Relaxed structures: Nb4PBr

Films of Nb4PBr with (110) faces were cut to different thicknesses. Each has the bulk's composition, and bare surfaces. Indices refer to the conventional cell of the ordered crystal (P4mm). The in-plane lattice was held at the bulk's, and all atoms relaxed.

Nb4PBr (P4mm), relaxed in PBE (Quantum ESPRESSO):
{"group": "P4mm", "cell": {"a": 3.375, "c": 10.706}, "sites": [["Br", "1b", 0.5, 0.5, 0.3597], ["Nb", "1a", 0, 0, 0.2118], ["Nb", "1a", 0, 0, 0.9257], ["Nb", "1b", 0.5, 0.5, 0.0688], ["Nb", "1b", 0.5, 0.5, 0.7582], ["P", "1a", 0, 0, 0.6757]]}

The (110) surface of Nb4PBr (P4mm), 4.8 Å film, relaxed in PBE (Quantum ESPRESSO):
12
Lattice="10.7028 0 0 0 4.7736 0 0 0 15.3768" pbc="T T F"
Br 7.208 0 5.845
P 3.2 2.387 6.156
Nb 9.964 0 6.468
Nb 0.738 2.387 6.64
Nb 2.587 0 6.746
Nb 8.412 2.387 6.878
Nb 8.412 0 8.499
Nb 2.587 2.387 8.631
Nb 0.738 0 8.737
Nb 9.964 2.387 8.909
P 3.2 0 9.221
Br 7.208 2.387 9.531

The (110) surface of Nb4PBr (P4mm), 7.1 Å film, relaxed in PBE (Quantum ESPRESSO):
18
Lattice="10.7028 0 0 0 4.7736 0 0 0 17.7536" pbc="T T F"
Br 7.392 0 5.707
P 3.184 2.387 6.161
Nb 2.562 0 6.645
Nb 9.982 0 6.618
Nb 0.733 2.387 6.604
Nb 8.402 2.387 6.981
Nb 0.91 0 8.877
P 3.557 0 8.877
Nb 8.237 0 8.877
Nb 2.766 2.387 8.877
Br 6.269 2.387 8.877
Nb 10.078 2.387 8.877
Nb 8.402 2.387 10.772
Nb 2.562 0 11.109
Nb 9.982 0 11.136
Nb 0.733 2.387 11.149
P 3.184 2.387 11.592
Br 7.392 0 12.047

The (110) surface of Nb4PBr (P4mm), 9.5 Å film, relaxed in PBE (Quantum ESPRESSO):
24
Lattice="10.7028 0 0 0 4.7736 0 0 0 20.1305" pbc="T T F"
Br 7.333 0 5.825
P 3.163 2.387 6.151
Nb 10.032 0 6.555
Nb 0.724 2.387 6.627
Nb 2.578 0 6.657
Nb 8.471 2.387 6.819
Nb 8.317 0 8.583
Nb 0.876 0 8.844
Br 6.573 2.387 8.781
P 3.548 0 8.878
Nb 2.627 2.387 8.864
Nb 9.975 2.387 8.989
Nb 9.975 0 11.142
Nb 2.627 0 11.266
Br 6.573 0 11.35
Nb 0.876 2.387 11.286
P 3.548 2.387 11.253
Nb 8.317 2.387 11.547
Nb 8.471 0 13.312
Nb 0.724 0 13.504
Nb 2.578 2.387 13.473
Nb 10.032 2.387 13.575
P 3.163 0 13.98
Br 7.333 2.387 14.306
